Relaxed structures: YHf2Ta

Biaxial strain was applied to YHf2Ta in the (001) plane. Positive strain is tensile. Indices refer to the conventional cell of the ordered crystal (Pmm2). On the hexagonal axes of the simpler crystal in which Ta and Y aren't told apart, (001) is of the type {10-10}. The atoms and the rest of the lattice relaxed, so that the only stress is the imposed one.

YHf2Ta (Pmm2), -0.8% biaxial strain in the (001) plane, relaxed in PBE (VASP):
{"group": "Pmm2", "cell": {"a": 3.141, "b": 5.015, "c": 5.81}, "sites": [["Hf", "1b", 0, 0.5, 0.7043], ["Hf", "1d", 0.5, 0.5, 0.1579], ["Ta", "1a", 0, 0, 0.9863], ["Y", "1c", 0.5, 0, 0.4849]]}

YHf2Ta (Pmm2), -1.6% biaxial strain in the (001) plane, relaxed in PBE (VASP):
{"group": "Pmm2", "cell": {"a": 3.115, "b": 4.974, "c": 5.855}, "sites": [["Hf", "1b", 0, 0.5, 0.7066], ["Hf", "1d", 0.5, 0.5, 0.1586], ["Ta", "1a", 0, 0, 0.9855], ["Y", "1c", 0.5, 0, 0.4826]]}

YHf2Ta (Pmm2), -2.4% biaxial strain in the (001) plane, relaxed in PBE (VASP):
{"group": "Pmm2", "cell": {"a": 3.09, "b": 4.934, "c": 5.908}, "sites": [["Hf", "1b", 0, 0.5, 0.7089], ["Hf", "1d", 0.5, 0.5, 0.1593], ["Ta", "1a", 0, 0, 0.9848], ["Y", "1c", 0.5, 0, 0.4803]]}

YHf2Ta (Pmm2), -2.4% biaxial strain in the (001) plane, other dimensions held, relaxed in PBE (VASP):
{"group": "Pmm2", "cell": {"a": 3.09, "b": 4.934, "c": 5.768}, "sites": [["Hf", "1b", 0, 0.5, 0.7034], ["Hf", "1d", 0.5, 0.5, 0.1607], ["Ta", "1a", 0, 0, 0.9857], ["Y", "1c", 0.5, 0, 0.4835]]}
